Crystal record: K4V2O5 (C2/c)

The starting structure is that of Cs4Fe2O5 (C2/c), with Fe replaced by V, and Cs replaced by K.

VASP relaxed the atoms and the lattice in PBE+U, with PBE PAW potentials (O, K_sv, V_pv), a 520 eV cutoff, Gaussian smearing of 0.05 eV, U = 3.25 eV on V d and 4×4×3 k-points along the computed cell's own vectors. r2SCAN was run once at that geometry, with no U, from the same starting spins. The spins are collinear and spin–orbit coupling is left out, so no moment has an orbital part. An atom's moment is the part within a sphere round it, so the atoms' moments needn't add up to the cell's. In a test, such moments on V to Ni lay typically 0.2 to 0.4 μB from measured ordered moments. In a test, a search of spin orders like the one below ended with antiparallel spins for three in four known antiferromagnets, and with parallel ones for seven in eight ferromagnets.

Computing times, on virtual CPUs of a shared Intel Xeon server
Method | k-points | Work | Runs | Total CPU time
PBE+U (VASP) | 4×4×3 | 1 cell of 22 atoms, relaxed | 7 | 6.1 h
r2SCAN (VASP) | 4×4×3 | 1 cell of 22 atoms, fixed geometry | 1 | 98 min
A total includes any relaxation, mostly from another method's geometry, and further runs for band edges, spin states, other properties or references, whose cells and meshes can differ.

The PBE+U formation energy is against the pure elements, each relaxed by the same method but with no U on V. It includes the fitted corrections of Wang et al. (2021) that the Materials Project uses: −0.687 eV for each O and −1.700 eV for each V. In a test on known compounds, such values lay typically 0.05 eV per atom from measured enthalpies, and over 0.18 in one case of ten. It doesn't show whether the crystal is stable against other compounds.

The crystal is monoclinic (C2/c). Its 22-atom cell in POSCAR format:
K4V2O5
1.0
3.5209 -8.795 0.2314
3.5209 8.795 0.2314
-1.6382 0 6.8532
O K V
10 8 4
Direct
0.2742 0.9866 0.6242
0.0134 0.7258 0.8758
0.7258 0.0134 0.3758
0.9866 0.2742 0.1242
0.5 0 0
0 0.5 0.5
0.6326 0.7869 0.9452
0.2131 0.3674 0.5548
0.3674 0.2131 0.0548
0.7869 0.6326 0.4452
0.5303 0.4697 0.75
0.4697 0.5303 0.25
0.974 0.026 0.75
0.026 0.974 0.25
0.4625 0.822 0.6081
0.178 0.5375 0.8919
0.5375 0.178 0.3919
0.822 0.4625 0.1081
0.306 0.0017 0.9086
0.9983 0.694 0.5914
0.694 0.9983 0.0914
0.0017 0.306 0.4086

Spin moments in μB, in the same order of atoms:
PBE+U: 0.00 0.00 0.00 0.00 0.00 0.00 0.02 −0.02 −0.02 0.02 0.00 0.00 0.00 0.00 0.00 0.00 0.00 0.00 1.79 −1.79 −1.79 1.79
r2SCAN: 0.00 0.00 0.00 0.00 0.00 0.00 0.02 −0.02 −0.02 0.02 0.00 0.00 0.00 0.00 0.00 0.00 0.00 0.00 1.65 −1.65 −1.65 1.65

Property | Method and value
Net spin moment of the 22-atom cell | PBE+U gives 0.00 μB, r2SCAN gives 0.00 μB
Formation energy | PBE+U gives −2.000 eV/atom
Volume | PBE+U gives 19.60 Å³ per atom

In PBE+U the state given has antiparallel spins that cancel, and a gap at the computed k-points. Its spins started with sizes of 3 μB on V. The crystal was first relaxed from a start with parallel spins, and two other patterns of signs were then tried at that geometry. The lower lay 16 meV per atom of V below the first state, so it was relaxed in its turn and is the one given. The first had parallel spins, with a net moment of 8.00 μB for this cell. An order that wasn't tried may lie lower. The relaxation kept the symmetry of the atoms and their starting spins. Any distortions of under 0.02 Å were then averaged out.